Relaxed structures: Ca3InN3

Films of Ca3InN3 with (0001) faces were cut to different thicknesses. Each has the bulk's composition, and bare surfaces. Indices refer to the conventional cell of the ordered crystal (P63/m). The in-plane lattice was held at the bulk's, and all atoms relaxed.

Ca3InN3 (P63/m), relaxed in HSE06:
{"group": "P6_3/m", "cell": {"a": 7.417, "c": 5.049}, "sites": [["Ca", "6h", 0.0652, 0.3388, 0.25], ["In", "2d", "1/3", "2/3", 0.75], ["N", "6h", 0.0678, 0.3699, 0.75]]}

Ca3InN3 (P63/m), relaxed in r2SCAN+SOC:
{"group": "P6_3/m", "cell": {"a": 7.419, "c": 5.046}, "sites": [["Ca", "6h", 0.0652, 0.3397, 0.25], ["In", "2d", "1/3", "2/3", 0.75], ["N", "6h", 0.0663, 0.369, 0.75]]}

The (0001) surface of Ca3InN3 (P63/m), 5.0 Å film, relaxed in HSE06:
14
Lattice="7.4149 0 0 -3.7074 6.4215 0 0 0 15.5032" pbc="T T F"
In 0 4.281 6.215
N -0.899 2.396 6.534
N 2.082 4.444 6.534
N -1.183 6.002 6.534
Ca 5.126 0.427 6.584
Ca 1.514 1.769 6.584
Ca 4.482 4.226 6.584
Ca -0.775 2.196 8.919
Ca 2.193 4.653 8.919
Ca -1.419 5.995 8.919
N 4.89 0.419 8.969
N 1.625 1.977 8.969
N 4.607 4.025 8.969
In 3.707 2.14 9.289

The (0001) surface of Ca3InN3 (P63/m), 5.0 Å film, relaxed in PBEsol:
14
Lattice="7.3657 0 0 -3.6828 6.3789 0 0 0 15.5032" pbc="T T F"
In 0 4.253 6.258
Ca 5.091 0.423 6.585
Ca 1.504 1.759 6.585
N -0.905 2.367 6.556
Ca 4.454 4.197 6.585
N 2.086 4.412 6.556
N -1.181 5.98 6.556
N 4.864 0.399 8.948
N 1.597 1.967 8.948
Ca -0.771 2.182 8.918
N 4.588 4.012 8.948
Ca 2.179 4.62 8.918
Ca -1.408 5.956 8.918
In 3.683 2.126 9.246

The (0001) surface of Ca3InN3 (P63/m), 5.0 Å film, relaxed in r2SCAN:
14
Lattice="7.4186 0 0 -3.7093 6.4247 0 0 0 15.5032" pbc="T T F"
In 0 4.283 6.217
N -0.909 2.393 6.543
N 2.091 4.441 6.543
N -1.182 6.015 6.543
Ca 5.124 0.425 6.58
Ca 1.515 1.775 6.58
Ca 4.489 4.225 6.58
Ca -0.78 2.2 8.923
Ca 2.194 4.65 8.923
Ca -1.414 6 8.923
N 4.892 0.41 8.96
N 1.618 1.984 8.96
N 4.618 4.031 8.96
In 3.709 2.142 9.286

The (0001) surface of Ca3InN3 (P63/m), 5.0 Å film, relaxed in r2SCAN+SOC:
14
Lattice="7.4193 0 0 -3.7096 6.4253 0 0 0 15.5032" pbc="T T F"
In 0 4.284 6.219
N -0.909 2.394 6.543
N 2.091 4.441 6.543
N -1.182 6.015 6.543
Ca 5.124 0.424 6.58
Ca 1.515 1.775 6.58
Ca 4.49 4.225 6.58
Ca -0.78 2.2 8.923
Ca 2.195 4.65 8.923
Ca -1.414 6.001 8.923
N 4.892 0.41 8.96
N 1.619 1.984 8.96
N 4.618 4.031 8.96
In 3.71 2.142 9.284

The (0001) surface of Ca3InN3 (P63/m), 7.5 Å film, relaxed in HSE06:
21
Lattice="7.4149 0 0 -3.7074 6.4215 0 0 0 18.0065" pbc="T T F"
In 0 4.281 6.167
N -0.949 2.426 6.527
N 2.081 4.386 6.527
N -1.132 6.03 6.527
Ca 5.179 0.402 6.585
Ca 1.466 1.735 6.585
Ca 4.477 4.284 6.585
N 4.981 0.47 9.003
N 1.624 1.873 9.003
In 3.707 2.14 9.003
Ca -0.78 2.281 9.003
N 4.517 4.079 9.003
Ca 2.122 4.606 9.003
Ca -1.342 5.956 9.003
Ca 5.179 0.402 11.422
Ca 1.466 1.735 11.422
Ca 4.477 4.284 11.422
N -0.949 2.426 11.479
N 2.081 4.386 11.479
N -1.132 6.03 11.479
In 0 4.281 11.839

The (0001) surface of Ca3InN3 (P63/m), 7.5 Å film, relaxed in PBEsol:
21
Lattice="7.3657 0 0 -3.6828 6.3789 0 0 0 18.0065" pbc="T T F"
In 0 4.253 6.206
Ca 5.136 0.4 6.602
Ca 1.461 1.731 6.602
N -0.961 2.401 6.555
Ca 4.451 4.248 6.602
N 2.084 4.346 6.555
N -1.123 6.011 6.555
N 4.956 0.447 9.003
N 1.591 1.863 9.003
In 3.683 2.126 9.003
Ca -0.776 2.267 9.003
N 4.501 4.069 9.003
Ca 2.107 4.573 9.003
Ca -1.331 5.917 9.003
Ca 5.136 0.4 11.404
Ca 1.461 1.731 11.404
Ca 4.451 4.248 11.404
N -0.961 2.401 11.451
N 2.084 4.346 11.451
N -1.123 6.011 11.451
In 0 4.253 11.801

The (0001) surface of Ca3InN3 (P63/m), 7.5 Å film, relaxed in r2SCAN:
21
Lattice="7.4186 0 0 -3.7093 6.4247 0 0 0 18.0065" pbc="T T F"
In 0 4.283 6.166
N -0.959 2.425 6.536
N 2.089 4.382 6.536
N -1.13 6.043 6.536
Ca 5.174 0.4 6.583
Ca 1.469 1.744 6.583
Ca 4.485 4.281 6.583
N 4.986 0.459 9.003
N 1.614 1.877 9.003
In 3.709 2.142 9.003
Ca -0.783 2.284 9.003
N 4.528 4.089 9.003
Ca 2.123 4.605 9.003
Ca -1.34 5.961 9.003
Ca 5.174 0.4 11.423
Ca 1.469 1.744 11.423
Ca 4.485 4.281 11.423
N -0.959 2.425 11.47
N 2.089 4.382 11.47
N -1.13 6.043 11.47
In 0 4.283 11.841

The (0001) surface of Ca3InN3 (P63/m), 7.5 Å film, relaxed in r2SCAN+SOC:
21
Lattice="7.4193 0 0 -3.7096 6.4253 0 0 0 18.0065" pbc="T T F"
In 0 4.284 6.167
N -0.959 2.425 6.537
N 2.089 4.382 6.537
N -1.13 6.043 6.537
Ca 5.174 0.4 6.583
Ca 1.469 1.744 6.583
Ca 4.485 4.281 6.583
N 4.987 0.459 9.003
N 1.614 1.877 9.003
In 3.71 2.142 9.003
Ca -0.783 2.284 9.003
N 4.528 4.089 9.003
Ca 2.123 4.605 9.003
Ca -1.34 5.961 9.003
Ca 5.174 0.4 11.423
Ca 1.469 1.744 11.423
Ca 4.485 4.281 11.423
N -0.959 2.425 11.47
N 2.089 4.382 11.47
N -1.13 6.043 11.47
In 0 4.284 11.839

The (0001) surface of Ca3InN3 (P63/m), 10.0 Å film, relaxed in HSE06:
28
Lattice="7.4149 0 0 -3.7074 6.4215 0 0 0 20.5097" pbc="T T F"
In 0 4.281 6.198
N -0.935 2.411 6.518
N 2.087 4.406 6.518
N -1.152 6.026 6.518
Ca 5.175 0.4 6.559
Ca 1.466 1.74 6.559
Ca 4.481 4.281 6.559
In 3.707 2.14 8.944
N 4.946 0.453 8.988
N 1.627 1.912 8.988
Ca -0.769 2.218 8.999
N 4.55 4.057 8.988
Ca 2.171 4.646 8.999
Ca -1.402 5.978 8.999
Ca 5.109 0.443 11.511
Ca 1.537 1.775 11.511
N -0.843 2.365 11.522
Ca 4.477 4.203 11.511
N 2.081 4.509 11.522
N -1.238 5.969 11.522
In 0 4.281 11.566
N 4.86 0.395 13.992
N 1.62 2.015 13.992
Ca -0.774 2.14 13.95
N 4.643 4.011 13.992
Ca 2.241 4.681 13.95
Ca -1.467 6.022 13.95
In 3.707 2.14 14.312

The (0001) surface of Ca3InN3 (P63/m), 10.0 Å film, relaxed in PBEsol:
28
Lattice="7.3657 0 0 -3.6828 6.3789 0 0 0 20.5097" pbc="T T F"
In 0 4.253 6.253
Ca 5.135 0.397 6.587
Ca 1.459 1.734 6.587
N -0.946 2.384 6.558
Ca 4.455 4.249 6.587
N 2.091 4.368 6.558
N -1.145 6.006 6.558
In 3.683 2.126 8.94
N 4.919 0.429 8.996
N 1.595 1.905 8.996
Ca -0.767 2.209 9.014
N 4.535 4.045 8.996
Ca 2.153 4.61 9.014
Ca -1.386 5.939 9.014
Ca 5.069 0.44 11.495
Ca 1.53 1.769 11.495
N -0.852 2.334 11.513
Ca 4.45 4.17 11.495
N 2.088 4.474 11.513
N -1.236 5.95 11.513
In 0 4.253 11.569
Ca -0.772 2.13 13.922
Ca 2.224 4.645 13.922
Ca -1.452 5.982 13.922
N 4.828 0.373 13.951
N 1.592 2.011 13.951
N 4.628 3.995 13.951
In 3.683 2.126 14.257

The (0001) surface of Ca3InN3 (P63/m), 10.0 Å film, relaxed in r2SCAN:
28
Lattice="7.4186 0 0 -3.7093 6.4247 0 0 0 20.5097" pbc="T T F"
In 0 4.283 6.198
N -0.945 2.409 6.528
N 2.096 4.402 6.528
N -1.151 6.039 6.528
Ca 5.17 0.398 6.559
Ca 1.469 1.748 6.559
Ca 4.489 4.278 6.559
In 3.709 2.142 8.939
N 4.95 0.442 8.988
N 1.617 1.917 8.988
Ca -0.773 2.224 9.002
N 4.561 4.066 8.988
Ca 2.17 4.643 9.002
Ca -1.397 5.982 9.002
Ca 5.106 0.442 11.508
Ca 1.539 1.782 11.508
N -0.851 2.359 11.522
Ca 4.482 4.201 11.508
N 2.092 4.508 11.522
N -1.241 5.982 11.522
In 0 4.283 11.57
N 4.86 0.386 13.982
N 1.613 2.023 13.982
Ca -0.78 2.146 13.951
N 4.655 4.016 13.982
Ca 2.24 4.677 13.951
Ca -1.461 6.027 13.951
In 3.709 2.142 14.311

The (0001) surface of Ca3InN3 (P63/m), 10.0 Å film, relaxed in r2SCAN+SOC:
28
Lattice="7.4193 0 0 -3.7096 6.4253 0 0 0 20.5097" pbc="T T F"
In 0 4.284 6.2
N -0.945 2.409 6.529
N 2.096 4.402 6.529
N -1.151 6.039 6.529
Ca 5.17 0.398 6.559
Ca 1.469 1.749 6.559
Ca 4.489 4.279 6.559
In 3.71 2.142 8.94
N 4.95 0.443 8.988
N 1.618 1.917 8.988
Ca -0.773 2.224 9.002
N 4.561 4.066 8.988
Ca 2.17 4.643 9.002
Ca -1.397 5.983 9.002
Ca 5.106 0.442 11.508
Ca 1.539 1.782 11.508
N -0.851 2.359 11.522
Ca 4.483 4.201 11.508
N 2.092 4.509 11.522
N -1.241 5.982 11.522
In 0 4.284 11.57
N 4.86 0.386 13.981
N 1.614 2.023 13.981
Ca -0.78 2.147 13.95
N 4.655 4.016 13.981
Ca 2.24 4.677 13.95
Ca -1.461 6.027 13.95
In 3.71 2.142 14.31

The (0001) surface of Ca3InN3 (P63/m), 12.5 Å film, relaxed in HSE06:
35
Lattice="7.4149 0 0 -3.7074 6.4215 0 0 0 23.013" pbc="T T F"
In 0 4.281 6.174
N -0.938 2.414 6.505
N 2.086 4.402 6.505
N -1.147 6.027 6.505
Ca 5.169 0.403 6.553
Ca 1.472 1.744 6.553
Ca 4.482 4.275 6.553
N 4.956 0.454 8.981
N 1.623 1.903 8.981
In 3.707 2.14 8.984
Ca -0.776 2.226 8.974
N 4.544 4.065 8.981
Ca 2.168 4.637 8.974
Ca -1.392 5.98 8.974
Ca 5.166 0.419 11.506
Ca 1.487 1.738 11.506
N -0.884 2.39 11.506
In 0 4.281 11.506
Ca 4.469 4.265 11.506
N 2.079 4.461 11.506
N -1.196 5.992 11.506
N 4.956 0.454 14.032
N 1.623 1.903 14.032
In 3.707 2.14 14.029
Ca -0.776 2.226 14.039
N 4.544 4.065 14.032
Ca 2.168 4.637 14.039
Ca -1.392 5.98 14.039
Ca 5.169 0.403 16.46
Ca 1.472 1.744 16.46
N -0.938 2.414 16.508
Ca 4.482 4.275 16.46
N 2.086 4.402 16.508
N -1.147 6.027 16.508
In 0 4.281 16.839

The (0001) surface of Ca3InN3 (P63/m), 12.5 Å film, relaxed in PBEsol:
35
Lattice="7.3657 0 0 -3.6828 6.3789 0 0 0 23.013" pbc="T T F"
In 0 4.253 6.239
Ca 5.128 0.4 6.592
Ca 1.465 1.738 6.592
N -0.949 2.388 6.556
Ca 4.455 4.241 6.592
N 2.089 4.363 6.556
N -1.141 6.007 6.556
N 4.928 0.43 9.002
N 1.591 1.896 9.002
In 3.683 2.126 8.997
Ca -0.773 2.215 8.999
N 4.529 4.053 9.002
Ca 2.151 4.602 8.999
Ca -1.378 5.941 8.999
Ca 5.121 0.417 11.506
Ca 1.484 1.736 11.506
N -0.895 2.362 11.506
Ca 4.444 4.226 11.506
In 0 4.253 11.506
N 2.085 4.423 11.506
N -1.19 5.974 11.506
N 4.928 0.43 14.011
N 1.591 1.896 14.011
In 3.683 2.126 14.016
Ca -0.773 2.215 14.014
N 4.529 4.053 14.011
Ca 2.151 4.602 14.014
Ca -1.378 5.941 14.014
Ca 5.128 0.4 16.421
Ca 1.465 1.738 16.421
Ca 4.455 4.241 16.421
N -0.949 2.388 16.457
N 2.089 4.363 16.457
N -1.141 6.007 16.457
In 0 4.253 16.774

The (0001) surface of Ca3InN3 (P63/m), 12.5 Å film, relaxed in r2SCAN:
35
Lattice="7.4186 0 0 -3.7093 6.4247 0 0 0 23.013" pbc="T T F"
In 0 4.283 6.174
N -0.948 2.413 6.515
N 2.094 4.397 6.515
N -1.146 6.04 6.515
Ca 5.165 0.401 6.553
Ca 1.474 1.752 6.553
Ca 4.489 4.272 6.553
N 4.96 0.444 8.982
N 1.614 1.907 8.982
In 3.709 2.142 8.981
Ca -0.779 2.231 8.978
N 4.554 4.074 8.982
Ca 2.167 4.634 8.978
Ca -1.388 5.984 8.978
Ca 5.161 0.419 11.506
Ca 1.492 1.746 11.506
N -0.892 2.385 11.506
In 0 4.283 11.506
Ca 4.475 4.26 11.506
N 2.09 4.46 11.506
N -1.198 6.005 11.506
N 4.96 0.444 14.031
N 1.614 1.907 14.031
In 3.709 2.142 14.032
Ca -0.779 2.231 14.035
N 4.554 4.074 14.031
Ca 2.167 4.634 14.035
Ca -1.388 5.984 14.035
Ca 5.165 0.401 16.46
Ca 1.474 1.752 16.46
N -0.948 2.413 16.497
Ca 4.489 4.272 16.46
N 2.094 4.397 16.497
N -1.146 6.04 16.497
In 0 4.283 16.839

The (0001) surface of Ca3InN3 (P63/m), 12.5 Å film, relaxed in r2SCAN+SOC:
35
Lattice="7.4193 0 0 -3.7096 6.4253 0 0 0 23.013" pbc="T T F"
In 0 4.284 6.176
N -0.948 2.413 6.517
N 2.094 4.398 6.517
N -1.146 6.04 6.517
Ca 5.165 0.401 6.554
Ca 1.475 1.752 6.554
Ca 4.49 4.272 6.554
N 4.96 0.444 8.983
N 1.614 1.907 8.983
In 3.71 2.142 8.981
Ca -0.78 2.231 8.978
N 4.554 4.074 8.983
Ca 2.167 4.635 8.978
Ca -1.388 5.985 8.978
Ca 5.161 0.419 11.506
Ca 1.492 1.746 11.506
N -0.892 2.386 11.506
In 0 4.284 11.506
Ca 4.476 4.26 11.506
N 2.089 4.46 11.506
N -1.198 6.005 11.506
N 4.96 0.444 14.03
N 1.614 1.907 14.03
In 3.71 2.142 14.032
Ca -0.78 2.231 14.035
N 4.554 4.074 14.03
Ca 2.167 4.635 14.035
Ca -1.388 5.985 14.035
Ca 5.165 0.401 16.459
Ca 1.475 1.752 16.459
N -0.948 2.413 16.496
Ca 4.49 4.272 16.459
N 2.094 4.398 16.496
N -1.146 6.04 16.496
In 0 4.284 16.837
